Relaxed structures: Ga3AsSb2

One point defect at a time was put into strained Ga3AsSb2: As vacancy; As-on-Sb antisite (site 1 of 2); O interstitial. The perfect cell has 24 atoms. Its lattice was held, and the atoms relaxed.

A neutral As vacancy in Ga3AsSb2 (P3m1), under +3% of biaxial strain in the (0001) plane ({111} on the underlying cubic axes), 24-atom cell, relaxed in LDA (VASP):
{"group": "P3m1", "cell": {"a": 8.616, "c": 10.1}, "sites": [["As", "3d", 0.5015, 0.0029, 0.09], ["Ga", "1a", 0, 0, 0.2415], ["Ga", "1b", "1/3", "2/3", 0.676], ["Ga", "1c", "2/3", "1/3", 0.0082], ["Ga", "3d", 0.1746, 0.3492, 0.0271], ["Ga", "3d", 0.3267, 0.1634, 0.6642], ["Ga", "3d", 0.5034, 0.0069, 0.3338], ["Sb", "1b", "1/3", "2/3", 0.412], ["Sb", "1c", "2/3", "1/3", 0.7434], ["Sb", "3d", 0.1651, 0.3301, 0.763], ["Sb", "3d", 0.312, 0.156, 0.4011]]}

A neutral As-on-Sb antisite (site 1 of 2) in Ga3AsSb2 (P3m1), under +3% of biaxial strain in the (0001) plane ({111} on the underlying cubic axes), 24-atom cell, relaxed in LDA (VASP):
{"group": "P3m1", "cell": {"a": 8.616, "c": 10.1}, "sites": [["As", "1a", 0, 0, 0.4079], ["As", "1c", "2/3", "1/3", 0.0793], ["As", "3d", 0.1652, 0.3303, 0.0849], ["Ga", "1a", 0, 0, 0.6532], ["Ga", "1b", "1/3", "2/3", 0.0198], ["Ga", "1c", "2/3", "1/3", 0.3226], ["Ga", "3d", 0.16, 0.32, 0.3276], ["Ga", "3d", 0.3312, 0.1656, 0.0125], ["Ga", "3d", 0.5001, 0.0003, 0.6689], ["Sb", "1b", "1/3", "2/3", 0.7569], ["Sb", "3d", 0.0002, 0.5001, 0.4091], ["Sb", "3d", 0.33, 0.165, 0.7505]]}

A neutral O interstitial in Ga3AsSb2 (P3m1), under +3% of biaxial strain in the (0001) plane ({111} on the underlying cubic axes), 24-atom cell, relaxed in LDA (VASP):
25
Lattice="4.308 7.4616 0 4.308 -7.4616 0 0 0 -10.0996" pbc="T T T"
O 7.242 0.769 -9.989
Sb 2.212 -3.82 -7.662
Sb 4.395 -0.04 -7.662
Sb 2.194 3.686 -7.618
Sb 0.186 -0.128 -7.508
Ga 4.364 -5.066 -6.798
Ga 6.552 -1.278 -6.798
Ga 4.351 2.439 -6.786
Ga 2.325 -1.365 -6.707
Sb 4.326 -4.992 -4.17
Sb 6.466 -1.283 -4.17
Sb 4.307 2.467 -4.163
Sb 2.209 -1.297 -4.109
Ga 6.479 1.212 -3.353
Ga 2.154 1.208 -3.31
Ga 4.319 4.961 -3.31
Ga 4.338 -2.527 -3.24
As 6.025 1.472 -0.968
As 2.077 1.261 -0.874
As 4.234 4.996 -0.875
As 4.246 -2.476 -0.819
Ga 4.122 0.028 -0.187
Ga 6.324 3.841 -0.187
Ga 6.397 -3.718 -0.133
Ga 0.206 -0.144 -0.008
